Relaxed structures from a DFT study of In on Ta's site in Ta3N5 (Cmcm)

They can include metastable forms and reference structures, such as a clean host or a free molecule. Learned potentials proposed many of the starting structures, and made any amorphous part.

A periodic cell (InN50Ta29, charge -2), relaxed in r2SCAN:
80
Lattice="0 -10.2616 0 0 0 10.2984 -9.6807 -5.1308 0" pbc="T T T"
N -9.679 -12.152 0.647
Ta -7.761 -11.642 0.633
Ta -3.865 -11.628 0.613
Ta -9.676 -6.51 0.598
Ta -5.804 -6.497 0.617
Ta -1.911 -6.517 0.635
N -5.785 -12.241 0.728
N -7.741 -7.113 0.747
N -3.894 -7.112 0.719
N -1.936 -1.975 0.753
N -9.673 -14.948 1.123
N -7.735 -9.777 1.228
N -3.863 -9.775 1.225
N -5.82 -4.643 1.225
N -1.953 -4.646 1.225
N -7.656 -12.579 2.574
In -0.004 -8.312 2.572
Ta -7.755 -8.244 2.572
Ta -3.879 -8.22 2.573
N -5.814 -7.53 2.572
N -2.034 -7.446 2.571
Ta -5.814 -3.085 2.571
Ta -1.944 -3.115 2.57
N -3.865 -2.407 2.571
N 0.001 -2.438 2.572
N -7.727 -9.776 3.92
N -3.862 -9.775 3.92
N -5.816 -4.643 3.921
N -1.952 -4.645 3.921
N -9.675 -14.948 4.023
N -5.786 -12.241 4.415
N -7.741 -7.112 4.392
N -3.896 -7.114 4.422
N -1.937 -1.977 4.39
Ta -7.764 -11.645 4.512
Ta -3.868 -11.627 4.535
N -0.002 -7.02 4.494
Ta -5.808 -6.495 4.531
Ta -1.914 -6.513 4.512
Ta -9.678 -6.512 4.552
Ta -7.734 -8.907 5.762
Ta -3.872 -8.885 5.761
Ta -0.001 -8.923 5.781
Ta -5.81 -3.756 5.76
Ta -1.946 -3.775 5.763
N -7.737 -13.429 5.919
N -9.678 -8.32 5.909
N -5.808 -8.296 5.921
N -1.937 -8.3 5.922
N -3.868 -3.162 5.916
N -7.699 -10.741 6.379
N -3.866 -10.743 6.374
N -5.812 -5.611 6.374
N -1.986 -5.609 6.377
N -0.003 -0.506 6.418
N -5.796 -12.959 7.721
N -9.676 -12.92 7.723
Ta -7.725 -12.272 7.723
Ta -3.855 -12.281 7.724
N -7.736 -7.837 7.724
N -3.877 -7.829 7.723
Ta -9.669 -7.179 7.723
Ta -5.8 -7.151 7.724
Ta -1.927 -7.141 7.723
N -1.939 -2.708 7.721
N -0.001 -0.507 9.029
N -7.69 -10.742 9.066
N -3.863 -10.742 9.067
N -5.808 -5.612 9.069
N -1.98 -5.61 9.063
N -7.737 -13.432 9.525
N -5.809 -8.297 9.526
N -1.939 -8.299 9.524
N -3.868 -3.163 9.529
N 0 -3.192 9.534
Ta -7.738 -8.903 9.681
Ta -3.876 -8.884 9.68
Ta -0.002 -8.922 9.658
Ta -5.812 -3.755 9.682
Ta -1.948 -3.776 9.68

A periodic cell (InN50Ta29), relaxed in r2SCAN:
80
Lattice="0 -10.2616 0 0 0 10.2984 -9.6807 -5.1308 0" pbc="T T T"
Ta -7.708 -11.648 0.63
Ta -3.847 -11.632 0.631
N -0.002 -7.179 0.603
Ta -9.675 -6.51 0.59
Ta -5.822 -6.5 0.628
Ta -1.964 -6.518 0.63
N -5.786 -12.232 0.72
N -3.895 -7.112 0.713
N -7.734 -7.143 0.757
N -1.94 -2.009 0.756
N -7.749 -9.803 1.219
N -3.868 -9.772 1.228
N -1.931 -4.67 1.216
N -5.815 -4.639 1.225
N -0.009 -10.236 1.869
N -7.654 -12.563 2.573
Ta -7.77 -8.266 2.574
Ta -3.887 -8.223 2.575
In -0.005 -8.146 2.578
N -5.796 -7.523 2.574
N -2.035 -7.421 2.573
Ta -5.804 -3.09 2.574
Ta -1.917 -3.134 2.574
N 0 -2.638 2.578
N -3.881 -2.397 2.571
N -0.011 -10.234 3.255
N -7.735 -9.8 3.928
N -3.863 -9.771 3.921
N -1.941 -4.668 3.929
N -5.815 -4.638 3.923
N -5.787 -12.234 4.424
N -7.734 -7.139 4.386
N -3.895 -7.113 4.433
N -1.944 -2.007 4.386
Ta -7.711 -11.642 4.523
Ta -3.85 -11.63 4.52
N -0.003 -7.175 4.546
Ta -9.677 -6.503 4.544
Ta -5.825 -6.497 4.52
Ta -1.967 -6.511 4.52
Ta -7.754 -8.882 5.755
Ta -3.907 -8.89 5.753
Ta -5.777 -3.76 5.756
Ta -1.935 -3.75 5.755
N -9.679 -8.263 5.921
N -5.829 -8.293 5.933
N -3.852 -3.159 5.926
N -7.708 -13.441 5.956
Ta -0.001 -8.702 5.969
N -1.967 -8.309 5.961
N -0.001 -0.393 6.275
N -7.7 -10.732 6.372
N -3.859 -10.736 6.368
N -5.811 -5.605 6.369
N -1.996 -5.6 6.373
N -9.678 -12.874 7.725
N -5.75 -12.912 7.723
Ta -7.584 -12.205 7.728
Ta -3.811 -12.241 7.725
N -7.779 -7.778 7.72
N -3.923 -7.791 7.724
Ta -9.668 -7.06 7.716
Ta -5.844 -7.117 7.722
Ta -2.08 -7.077 7.725
N -1.897 -2.65 7.719
N -7.678 -10.732 9.071
N -3.85 -10.736 9.077
N -5.81 -5.606 9.076
N -2.004 -5.601 9.07
N -9.677 -5.523 9.162
N -7.71 -13.442 9.493
Ta -0.004 -8.704 9.481
N -5.83 -8.295 9.514
N -1.968 -8.31 9.49
N -3.851 -3.161 9.521
N 0.001 -3.139 9.514
Ta -7.755 -8.883 9.696
Ta -3.911 -8.891 9.692
Ta -5.777 -3.762 9.69
Ta -1.936 -3.754 9.694

A periodic cell (InN50Ta29, charge +2), relaxed in r2SCAN:
80
Lattice="0 -10.2616 0 0 0 10.2984 -9.6807 -5.1308 0" pbc="T T T"
Ta -9.67 -6.712 0.528
Ta -7.701 -11.65 0.623
Ta -3.861 -11.618 0.636
N -0.003 -7.188 0.581
Ta -5.803 -6.486 0.628
Ta -1.971 -6.516 0.623
N -5.787 -12.227 0.722
N -3.892 -7.108 0.715
N -7.736 -7.091 0.789
N -1.939 -1.969 0.781
N -7.738 -9.792 1.204
N -3.872 -9.765 1.228
N -1.94 -4.66 1.205
N -5.806 -4.632 1.226
N -0.026 -10.222 1.918
N -7.648 -12.552 2.574
Ta -7.744 -8.281 2.573
Ta -3.897 -8.226 2.575
In -0.008 -8.067 2.579
N -5.797 -7.525 2.573
N -2.044 -7.4 2.575
Ta -5.797 -3.095 2.575
Ta -1.946 -3.149 2.57
N -0.001 -2.637 2.574
N -3.882 -2.404 2.573
N -0.019 -10.219 3.191
N -7.73 -9.791 3.943
N -3.867 -9.763 3.92
N -1.939 -4.659 3.944
N -5.807 -4.631 3.925
N -5.787 -12.227 4.424
N -7.738 -7.091 4.356
N -3.894 -7.108 4.431
N -1.941 -1.967 4.362
Ta -7.703 -11.647 4.532
Ta -3.863 -11.616 4.517
Ta -5.808 -6.485 4.521
Ta -1.973 -6.513 4.526
N -0.004 -7.183 4.574
Ta -9.675 -6.701 4.601
Ta -7.727 -8.914 5.772
Ta -3.911 -8.889 5.754
Ta -5.773 -3.756 5.757
Ta -1.961 -3.776 5.771
N -9.677 -8.283 5.904
N -5.836 -8.28 5.924
N -3.845 -3.149 5.921
N -7.705 -13.434 5.956
Ta -0.004 -8.691 5.993
N -1.971 -8.306 5.959
N -9.677 -5.535 6.22
N -7.684 -10.732 6.388
N -3.867 -10.733 6.366
N -5.804 -5.6 6.367
N -2.023 -5.599 6.386
N -5.733 -12.912 7.724
Ta -7.569 -12.228 7.727
Ta -3.798 -12.226 7.725
N -7.799 -7.765 7.722
N -3.939 -7.795 7.724
N 0 -7.727 7.727
Ta -5.857 -7.101 7.721
Ta -2.096 -7.092 7.723
Ta -9.666 -7.001 7.716
N -1.871 -2.636 7.721
N -7.667 -10.735 9.059
N -3.859 -10.733 9.082
N -5.803 -5.602 9.077
N -2.014 -5.603 9.061
N -9.675 -5.539 9.214
N -7.706 -13.437 9.494
Ta -0.005 -8.695 9.46
N -9.677 -8.292 9.53
N -5.837 -8.28 9.524
N -1.971 -8.309 9.49
N -3.845 -3.154 9.526
Ta -7.725 -8.917 9.673
Ta -3.913 -8.888 9.691
Ta -5.772 -3.761 9.69
Ta -1.963 -3.778 9.672

A periodic cell (InN50Ta29, charge +2, atomic moments summing to 1.4 μB), relaxed in r2SCAN:
80
Lattice="0 -10.2616 0 0 0 10.2984 -9.6807 -5.1308 0" pbc="T T T"
Ta -7.692 -11.651 0.62
Ta -3.857 -11.626 0.632
N -0.003 -7.204 0.586
Ta -9.674 -6.682 0.556
Ta -5.812 -6.494 0.627
Ta -1.98 -6.52 0.623
N -5.782 -12.232 0.716
N -3.896 -7.112 0.708
N -7.734 -7.124 0.778
N -1.94 -1.994 0.773
N -7.746 -9.801 1.211
N -3.868 -9.77 1.226
N -1.934 -4.668 1.209
N -5.815 -4.637 1.224
N -0.01 -10.187 1.922
N -7.645 -12.544 2.573
Ta -7.739 -8.286 2.574
Ta -3.888 -8.229 2.574
In -0.004 -8.034 2.575
N -5.797 -7.536 2.573
N -2.044 -7.395 2.573
Ta -1.949 -3.155 2.571
Ta -5.803 -3.098 2.574
N 0 -2.595 2.574
N -3.88 -2.412 2.573
N -0.004 -10.186 3.21
N -7.739 -9.8 3.937
N -3.86 -9.769 3.92
N -1.933 -4.668 3.938
N -5.816 -4.637 3.926
N -5.783 -12.233 4.428
N -7.735 -7.125 4.367
N -3.898 -7.114 4.436
N -1.942 -1.994 4.371
Ta -7.695 -11.65 4.531
Ta -3.857 -11.623 4.519
Ta -5.816 -6.493 4.522
Ta -1.981 -6.517 4.525
N -0.004 -7.203 4.562
Ta -9.677 -6.678 4.58
Ta -7.726 -8.904 5.766
Ta -3.91 -8.895 5.756
Ta -5.774 -3.764 5.759
Ta -1.962 -3.77 5.765
N -5.835 -8.291 5.931
N -9.678 -8.243 5.894
N -3.845 -3.16 5.926
N -7.705 -13.439 5.965
Ta -0.004 -8.683 5.996
N -1.972 -8.31 5.968
N -9.678 -5.524 6.211
N -7.693 -10.732 6.378
N -3.858 -10.739 6.365
N -5.813 -5.607 6.367
N -2.01 -5.6 6.378
N -5.732 -12.91 7.723
Ta -7.561 -12.218 7.726
Ta -3.801 -12.23 7.725
N -7.804 -7.764 7.721
N -3.942 -7.793 7.723
N 0 -7.711 7.725
Ta -5.858 -7.107 7.722
Ta -2.106 -7.085 7.723
Ta -9.668 -6.996 7.719
N -1.87 -2.634 7.721
N -7.678 -10.732 9.065
N -3.849 -10.738 9.081
N -5.812 -5.608 9.078
N -2.005 -5.601 9.065
N -9.677 -5.524 9.227
N -7.705 -13.439 9.484
Ta -0.006 -8.683 9.453
N -5.837 -8.291 9.517
N -1.973 -8.311 9.481
N -9.678 -8.248 9.546
N -3.846 -3.163 9.521
Ta -7.727 -8.905 9.682
Ta -3.913 -8.893 9.687
Ta -5.774 -3.767 9.687
Ta -1.964 -3.772 9.68

A periodic cell (InN50Ta29, charge +4), relaxed in r2SCAN:
80
Lattice="0 -10.2616 0 0 0 10.2984 -9.6807 -5.1308 0" pbc="T T T"
Ta -2.007 -6.404 0.544
Ta -3.862 -11.606 0.592
Ta -5.837 -6.493 0.572
Ta -0.009 -1.449 0.582
N -5.796 -12.222 0.728
Ta -7.706 -11.665 0.693
N -1.962 -1.984 0.709
N -7.745 -7.1 0.775
N -3.844 -7.038 0.956
N -9.594 -14.973 1.111
N -7.765 -9.792 1.213
N -3.893 -9.766 1.197
N -6.049 -4.638 1.249
N -2.08 -4.589 1.214
N -0.12 -6.843 1.357
N -0.698 -6.903 2.538
N -7.577 -12.632 2.573
Ta -7.86 -8.33 2.573
Ta -4.156 -8.292 2.568
N -5.926 -7.711 2.574
In -8.173 -4.462 2.6
Ta -5.702 -3.051 2.569
Ta -1.978 -3.094 2.576
N -0.054 -2.429 2.572
N -3.847 -2.3 2.575
N -0.158 -6.811 3.728
N -7.765 -9.789 3.938
N -6.097 -4.634 3.892
N -2.053 -4.588 3.941
N -3.868 -9.755 3.956
N -9.633 -14.966 4.052
N -3.85 -7.022 4.184
N -5.803 -12.213 4.416
Ta -7.715 -11.666 4.439
N -7.752 -7.094 4.366
N -1.967 -1.983 4.438
Ta -3.867 -11.599 4.552
Ta -5.842 -6.491 4.572
Ta -2.027 -6.398 4.619
Ta -0.017 -1.447 4.571
N -7.876 -13.353 5.785
Ta -0.053 -9.038 5.836
Ta -7.739 -8.919 5.782
Ta -3.852 -8.906 5.786
N -1.901 -8.22 5.826
Ta -5.904 -3.716 5.79
Ta -1.997 -3.685 5.78
N -5.78 -8.258 5.875
N -0.007 -3.202 5.919
N -3.956 -3.142 5.924
N -7.821 -10.756 6.354
N -3.878 -10.718 6.403
N -5.779 -5.594 6.356
N -1.978 -5.587 6.384
N -0.076 -0.561 6.438
N -5.934 -12.996 7.717
Ta -3.924 -12.292 7.723
Ta -7.844 -12.227 7.72
N -0.033 -7.868 7.73
N -7.705 -7.84 7.724
N -3.834 -7.836 7.724
Ta -9.672 -7.245 7.727
Ta -5.777 -7.146 7.722
Ta -1.917 -7.137 7.73
N -1.993 -2.706 7.723
N -3.864 -10.72 9.043
N -0.087 -0.556 9.014
N -7.8 -10.757 9.089
N -5.798 -5.6 9.081
N -1.94 -5.592 9.074
N -0.006 -3.202 9.531
N -3.953 -3.15 9.516
Ta -0.051 -9.038 9.634
N -5.778 -8.261 9.564
N -1.906 -8.229 9.626
N -7.865 -13.361 9.654
Ta -7.733 -8.917 9.666
Ta -3.851 -8.906 9.666
Ta -5.905 -3.724 9.654
Ta -2.001 -3.69 9.674

A periodic cell (InN50Ta29, charge +1, atomic moments summing to 0.7 μB), relaxed in r2SCAN:
80
Lattice="0 -10.2616 0 0 0 10.2984 -9.6807 -5.1308 0" pbc="T T T"
Ta -7.696 -11.651 0.623
Ta -3.854 -11.629 0.632
N -0.001 -7.169 0.555
Ta -9.668 -6.66 0.595
Ta -5.807 -6.496 0.626
Ta -1.97 -6.513 0.621
N -5.778 -12.236 0.713
N -3.895 -7.117 0.705
N -7.727 -7.122 0.777
N -1.943 -1.999 0.77
N -7.732 -9.804 1.209
N -3.867 -9.771 1.226
N -1.944 -4.67 1.211
N -5.81 -4.638 1.223
N -0.029 -10.14 1.916
In -0.004 -8.096 2.529
N -9.678 -7.794 2.527
N -7.646 -12.557 2.561
Ta -7.757 -8.285 2.582
Ta -3.889 -8.226 2.571
N -5.797 -7.527 2.577
N -2.042 -7.406 2.563
Ta -1.926 -3.151 2.581
Ta -5.799 -3.093 2.571
N -3.877 -2.402 2.578
N -0.013 -0.094 3.22
N -7.743 -9.802 3.933
N -3.863 -9.77 3.92
N -1.925 -4.67 3.936
N -5.812 -4.638 3.922
N -5.787 -12.232 4.422
N -7.746 -7.12 4.38
N -3.892 -7.11 4.432
N -1.927 -1.989 4.382
Ta -7.708 -11.655 4.524
Ta -3.851 -11.628 4.518
N -0.001 -7.219 4.513
Ta -5.819 -6.495 4.519
Ta -1.967 -6.524 4.517
Ta -9.673 -6.542 4.615
Ta -7.753 -8.899 5.759
Ta -3.913 -8.892 5.754
Ta -5.767 -3.761 5.756
Ta -1.932 -3.763 5.757
N -9.677 -8.263 5.934
N -5.838 -8.293 5.928
N -3.839 -3.158 5.922
N -7.706 -13.443 5.951
Ta -0.002 -8.709 5.966
N -1.967 -8.315 5.954
N -9.678 -5.523 6.34
N -7.712 -10.74 6.369
N -3.857 -10.737 6.366
N -5.809 -5.605 6.367
N -1.988 -5.606 6.368
N -9.678 -12.859 7.709
N -5.74 -12.915 7.716
Ta -7.573 -12.217 7.723
Ta -3.804 -12.24 7.723
N -7.787 -7.779 7.733
N -3.931 -7.795 7.718
Ta -5.848 -7.115 7.719
Ta -2.09 -7.083 7.716
Ta -9.666 -7.041 7.743
N -1.885 -2.65 7.736
N -7.655 -10.73 9.06
N -3.849 -10.741 9.078
N -5.809 -5.61 9.075
N -2.024 -5.601 9.058
N -9.674 -5.53 9.258
Ta -0.005 -8.692 9.446
N -7.705 -13.442 9.481
N -5.827 -8.291 9.518
N -1.969 -8.313 9.478
N -3.852 -3.162 9.52
N -9.677 -8.271 9.557
Ta -7.727 -8.901 9.683
Ta -3.908 -8.895 9.687
Ta -5.777 -3.767 9.687
Ta -1.96 -3.768 9.683

A periodic cell (InN50Ta29, charge +3, atomic moments summing to 0.7 μB), relaxed in r2SCAN:
80
Lattice="0 -10.2616 0 0 0 10.2984 -9.6807 -5.1308 0" pbc="T T T"
Ta -9.674 -6.797 0.521
Ta -7.678 -11.65 0.604
Ta -3.861 -11.62 0.635
N -0.004 -7.192 0.552
Ta -5.808 -6.487 0.629
Ta -1.998 -6.517 0.605
N -5.782 -12.232 0.715
N -3.898 -7.111 0.709
N -7.73 -7.093 0.798
N -1.946 -1.968 0.79
N -7.731 -9.795 1.2
N -3.87 -9.768 1.225
N -1.951 -4.663 1.2
N -5.813 -4.634 1.225
N -0.002 -10.148 1.974
N -7.631 -12.538 2.572
Ta -7.726 -8.29 2.572
Ta -3.897 -8.233 2.572
In -0.009 -7.894 2.573
N -5.796 -7.539 2.572
N -2.062 -7.385 2.572
Ta -1.97 -3.161 2.571
Ta -5.799 -3.102 2.574
N -0.003 -2.598 2.573
N -3.885 -2.417 2.574
N -9.678 -15.28 3.164
N -7.725 -9.796 3.947
N -3.861 -9.765 3.919
N -1.947 -4.664 3.948
N -5.813 -4.635 3.927
N -7.731 -7.095 4.348
N -5.783 -12.232 4.428
N -3.9 -7.114 4.434
N -1.948 -1.969 4.355
Ta -7.681 -11.651 4.547
Ta -3.862 -11.616 4.516
Ta -5.812 -6.488 4.52
Ta -1.998 -6.517 4.541
N -0.005 -7.193 4.594
Ta -9.677 -6.797 4.622
Ta -7.703 -8.921 5.778
Ta -3.91 -8.895 5.756
Ta -5.773 -3.762 5.759
Ta -1.983 -3.787 5.779
N -9.676 -8.281 5.898
N -5.835 -8.287 5.926
N -3.844 -3.158 5.923
N -7.702 -13.438 5.963
Ta -0.004 -8.694 6.002
N -1.975 -8.309 5.964
N -9.678 -5.542 6.192
N -7.683 -10.734 6.392
N -3.866 -10.739 6.365
N -5.809 -5.604 6.366
N -2.019 -5.603 6.392
N -5.724 -12.912 7.724
Ta -7.557 -12.237 7.726
Ta -3.795 -12.218 7.726
N -7.812 -7.758 7.723
N -3.947 -7.795 7.723
N 0 -7.723 7.725
Ta -5.86 -7.095 7.722
Ta -2.106 -7.103 7.723
Ta -9.665 -6.96 7.719
N -1.859 -2.63 7.723
N -7.67 -10.734 9.052
N -3.855 -10.736 9.083
N -5.807 -5.607 9.077
N -2.011 -5.603 9.051
N -9.676 -5.544 9.247
Ta -0.005 -8.694 9.445
N -7.702 -13.439 9.486
N -9.677 -8.282 9.543
N -5.837 -8.285 9.523
N -1.974 -8.31 9.485
N -3.845 -3.161 9.525
Ta -7.703 -8.922 9.665
Ta -3.912 -8.89 9.686
Ta -5.773 -3.767 9.686
Ta -1.987 -3.789 9.664

A periodic cell (InN50Ta29, charge -2), relaxed in r2SCAN:
80
Lattice="0 -10.2616 0 0 0 10.2984 -9.6807 -5.1308 0" pbc="T T T"
Ta -7.742 -11.637 0.623
Ta -3.864 -11.632 0.624
Ta -9.676 -6.488 0.598
Ta -5.807 -6.502 0.626
Ta -1.926 -6.508 0.625
N 0.001 -7.087 0.737
N -5.803 -12.23 0.76
N -7.748 -7.093 0.761
N -3.877 -7.099 0.759
N -1.933 -1.962 0.763
N -7.747 -9.789 1.234
N -3.893 -9.78 1.23
N -0.002 -9.767 1.176
N -1.94 -4.658 1.234
N -5.795 -4.649 1.23
N -7.736 -12.699 2.564
Ta -7.76 -8.257 2.578
Ta -0.012 -8.26 2.587
Ta -3.891 -8.241 2.571
N -5.815 -7.56 2.56
N -1.948 -7.573 2.563
Ta -5.812 -3.108 2.576
Ta -1.942 -3.125 2.579
N -0.002 -2.478 2.556
N -3.868 -2.425 2.562
N -9.679 -14.958 3.782
N -7.701 -9.784 3.925
N -3.872 -9.775 3.924
N -1.974 -4.654 3.923
N -5.8 -4.644 3.925
N -0.002 -7.013 4.317
N -5.79 -12.224 4.362
N -7.745 -7.1 4.367
N -3.891 -7.091 4.358
N -1.935 -1.974 4.372
Ta -7.75 -11.654 4.54
Ta -3.858 -11.63 4.535
Ta -9.677 -6.458 4.491
Ta -5.818 -6.497 4.538
Ta -1.93 -6.52 4.544
Ta -7.741 -8.906 5.755
Ta -3.864 -8.88 5.76
Ta -1.932 -3.772 5.753
Ta -5.813 -3.746 5.765
N -7.678 -13.357 5.923
In 0 -8.923 5.855
N -9.676 -8.41 5.91
N -5.801 -8.265 5.91
N -2.002 -8.225 5.928
N -3.871 -3.136 5.91
N -7.694 -10.733 6.381
N -3.848 -10.738 6.376
N -9.675 -5.784 6.358
N -5.83 -5.606 6.377
N -1.984 -5.602 6.381
Ta -7.719 -12.267 7.726
Ta -3.852 -12.278 7.723
N -7.736 -7.869 7.738
Ta -9.673 -7.176 7.681
Ta -5.809 -7.149 7.726
Ta -1.941 -7.137 7.73
N -1.937 -2.732 7.735
N -5.776 -12.956 7.752
N -9.678 -12.834 7.826
N -3.9 -7.828 7.759
N -9.676 -5.619 9.049
N -7.703 -10.74 9.08
N -3.865 -10.741 9.072
N -5.807 -5.61 9.073
N -1.973 -5.609 9.081
N -7.726 -13.431 9.543
N -1.952 -8.302 9.543
Ta -0.004 -8.886 9.642
N -5.817 -8.283 9.559
N -3.863 -3.151 9.558
N 0 -3.183 9.575
Ta -7.754 -8.89 9.683
Ta -3.887 -8.889 9.677
Ta -5.802 -3.759 9.681
Ta -1.937 -3.76 9.684

A periodic cell (InN50Ta29), relaxed in r2SCAN:
80
Lattice="0 -10.2616 0 0 0 10.2984 -9.6807 -5.1308 0" pbc="T T T"
Ta -7.726 -11.601 0.643
Ta -3.88 -11.63 0.617
Ta -9.639 -6.494 0.634
Ta -5.78 -6.48 0.58
Ta -1.961 -6.479 0.715
N -5.811 -12.211 0.786
N -7.715 -7.097 0.767
N -3.884 -7.086 0.773
N -0.002 -7.064 0.831
N -1.921 -1.941 0.766
N -7.737 -9.755 1.243
N -3.866 -9.769 1.2
N -5.8 -4.646 1.223
N -9.585 -14.908 1.32
N -1.918 -4.609 1.252
N -1.976 -7.508 2.538
N -7.753 -12.735 2.6
Ta -3.941 -8.274 2.595
Ta -7.761 -8.229 2.599
Ta -0.04 -8.227 2.576
N -5.814 -7.552 2.596
Ta -5.827 -3.131 2.578
Ta -1.95 -3.082 2.593
N -3.876 -2.427 2.566
N -0.006 -2.384 2.59
N -7.753 -9.776 3.931
N -4.123 -9.831 3.851
N -5.784 -4.665 3.938
N -1.92 -4.644 3.894
N -0.884 -9.703 4.039
N -5.827 -12.264 4.393
N -3.834 -7.142 4.424
N -0.007 -7.121 4.388
N -7.767 -7.036 4.383
Ta -1.906 -6.461 4.409
N -1.979 -2.074 4.444
Ta -3.936 -11.634 4.517
Ta -5.804 -6.525 4.542
Ta -7.76 -11.652 4.559
Ta -0.07 -1.385 4.608
N -1.809 -9.156 4.941
Ta -3.611 -8.91 5.678
Ta -7.688 -8.884 5.755
Ta -5.814 -3.781 5.777
Ta -1.949 -3.782 5.795
N -5.76 -8.329 5.887
N -3.871 -3.212 5.94
N -0.002 -3.14 5.868
N -7.663 -13.352 5.974
In -9.673 -13.936 6.111
N -1.909 -5.732 6.304
N -3.822 -10.775 6.351
N -7.72 -10.712 6.39
N -9.579 -5.695 6.383
N -5.811 -5.641 6.385
N -3.718 -7.87 7.586
Ta -5.738 -7.21 7.649
Ta -3.839 -12.259 7.699
N -7.708 -7.83 7.716
Ta -9.636 -7.133 7.688
N -1.906 -2.743 7.731
N -5.762 -12.928 7.774
Ta -7.66 -12.221 7.751
N -0.019 -7.622 7.893
Ta -1.906 -6.939 7.904
N -7.684 -10.714 9.107
N -3.827 -10.737 9.064
N -5.755 -5.608 9.055
N -1.997 -5.532 9.14
N -0.021 -0.433 9.105
N -5.753 -8.279 9.488
N -7.729 -13.409 9.555
N -9.643 -8.253 9.569
N -1.927 -8.255 9.623
N -3.855 -3.132 9.572
Ta -9.668 -13.99 9.737
Ta -7.71 -8.851 9.688
Ta -3.834 -8.902 9.683
Ta -5.792 -3.76 9.668
Ta -1.922 -3.65 9.738

A periodic cell (InN50Ta29, charge +2), relaxed in r2SCAN:
80
Lattice="0 -10.2616 0 0 0 10.2984 -9.6807 -5.1308 0" pbc="T T T"
Ta -7.729 -11.598 0.602
Ta -3.877 -11.623 0.589
Ta -9.616 -6.472 0.569
Ta -5.75 -6.487 0.591
N -5.807 -12.219 0.749
N -7.698 -7.083 0.736
Ta -1.925 -6.498 0.682
N -1.903 -1.953 0.734
N -9.662 -12.219 0.76
N -3.844 -7.108 0.776
N -9.64 -14.898 1.181
N -3.873 -9.78 1.214
N -7.711 -9.747 1.2
N -5.817 -4.652 1.211
N -1.961 -4.631 1.246
N -9.646 -7.515 2.519
Ta -5.832 -3.121 2.55
Ta -1.995 -3.075 2.531
N -3.877 -2.43 2.539
Ta -9.652 -13.411 2.57
N -7.747 -12.697 2.559
Ta -7.64 -8.257 2.552
Ta -3.818 -8.299 2.615
N -5.738 -7.6 2.589
N -1.911 -7.557 2.552
N 0 -9.838 3.921
N -7.736 -9.736 3.925
N -5.722 -4.668 3.902
N -1.907 -4.58 3.881
N -3.664 -9.796 3.974
N -5.813 -12.239 4.326
N -0.01 -7.027 4.335
Ta -9.643 -6.583 4.251
N -7.685 -7.056 4.366
Ta -1.894 -6.371 4.387
N -1.938 -2.006 4.382
Ta -3.896 -11.653 4.512
Ta -7.732 -11.605 4.526
N -3.773 -7.183 4.478
Ta -5.727 -6.502 4.522
Ta -5.801 -3.767 5.74
In -9.637 -13.893 5.755
Ta -7.75 -8.829 5.769
Ta -1.922 -3.709 5.79
N -7.638 -13.346 5.916
Ta -3.914 -8.963 5.868
N -5.799 -8.355 5.933
N -3.842 -3.174 5.888
N 0 -2.899 5.896
N -4.224 -10.84 6.336
N -1.875 -5.679 6.279
N -5.8 -5.628 6.349
N -7.783 -10.681 6.357
N -1.917 -9.695 6.496
N -1.128 -10.623 6.742
N -3.747 -7.792 7.612
N -5.786 -12.979 7.739
Ta -3.907 -12.295 7.696
Ta -7.701 -12.227 7.7
N -7.74 -7.746 7.725
N -0.021 -7.699 7.729
Ta -5.78 -7.124 7.709
N -1.963 -2.87 7.747
Ta -0.081 -2 7.792
Ta -1.878 -6.938 7.852
N -3.776 -10.74 9.047
N -9.629 -5.554 9
N -7.7 -10.705 9.059
N -5.753 -5.606 9.059
N -1.899 -5.56 9.127
N -7.734 -13.376 9.507
N -5.744 -8.289 9.483
N -9.663 -8.245 9.495
Ta -7.688 -8.85 9.634
N -1.916 -8.255 9.563
N -3.879 -3.149 9.564
Ta -9.659 -13.945 9.666
Ta -3.815 -8.895 9.682
Ta -5.813 -3.748 9.671
Ta -1.965 -3.683 9.723

A periodic cell (InN50Ta29, charge +2, atomic moments summing to 1.4 μB), relaxed in r2SCAN:
80
Lattice="0 -10.2616 0 0 0 10.2984 -9.6807 -5.1308 0" pbc="T T T"
Ta -7.704 -11.584 0.624
Ta -3.866 -11.619 0.621
Ta -5.782 -6.466 0.6
Ta -9.631 -6.488 0.666
Ta -1.983 -6.467 0.715
N -9.675 -12.173 0.823
N -5.801 -12.206 0.775
N -7.709 -7.086 0.775
N -3.887 -7.078 0.777
N -1.912 -1.934 0.772
N -3.839 -9.76 1.205
N -7.716 -9.748 1.238
N -5.802 -4.629 1.221
N -9.6 -14.888 1.317
N -1.933 -4.601 1.252
Ta -0.011 -8.174 2.491
N -1.973 -7.499 2.531
N -7.741 -12.714 2.599
Ta -3.93 -8.273 2.59
Ta -7.743 -8.233 2.587
N -9.672 -7.521 2.586
N -5.798 -7.546 2.595
Ta -5.813 -3.117 2.57
Ta -1.94 -3.073 2.581
N -3.87 -2.412 2.565
N -7.749 -9.78 3.939
N -4.152 -9.84 3.865
N -5.755 -4.662 3.925
N -1.899 -4.641 3.896
N -0.956 -9.758 4.03
N -5.816 -12.277 4.404
N -0.01 -7.169 4.397
N -7.735 -7.05 4.392
Ta -1.895 -6.447 4.391
N -1.978 -2.093 4.445
Ta -7.756 -11.665 4.546
Ta -3.921 -11.659 4.51
N -3.809 -7.184 4.453
Ta -5.789 -6.493 4.522
Ta -0.02 -1.527 4.662
N -1.78 -9.245 4.861
Ta -3.957 -8.92 5.72
Ta -7.74 -8.927 5.765
Ta -5.795 -3.777 5.784
Ta -1.978 -3.794 5.809
N -5.806 -8.377 5.908
N -0.008 -3.151 5.879
N -7.63 -13.345 5.977
N -3.863 -3.2 5.954
In -9.616 -13.938 6.07
N -3.796 -10.763 6.349
N -1.932 -5.753 6.288
N -7.766 -10.731 6.397
N -9.574 -5.703 6.356
N -5.803 -5.652 6.364
N -3.733 -7.859 7.573
Ta -3.821 -12.256 7.729
N -7.708 -7.808 7.716
Ta -5.756 -7.153 7.716
Ta -9.631 -7.095 7.747
N -1.891 -2.728 7.728
N -5.753 -12.917 7.771
Ta -7.658 -12.233 7.763
N -0.045 -7.655 7.852
Ta -1.919 -6.932 7.909
N -7.682 -10.701 9.101
N -3.822 -10.728 9.065
N -5.756 -5.596 9.056
N -1.968 -5.52 9.138
N -0.015 -0.428 9.106
N -7.736 -13.403 9.548
N -5.749 -8.265 9.501
N -9.636 -8.238 9.585
N -1.929 -8.239 9.624
N -3.848 -3.125 9.57
Ta -9.677 -13.985 9.71
Ta -3.826 -8.894 9.685
Ta -7.705 -8.839 9.684
Ta -5.79 -3.74 9.674
Ta -1.911 -3.643 9.742
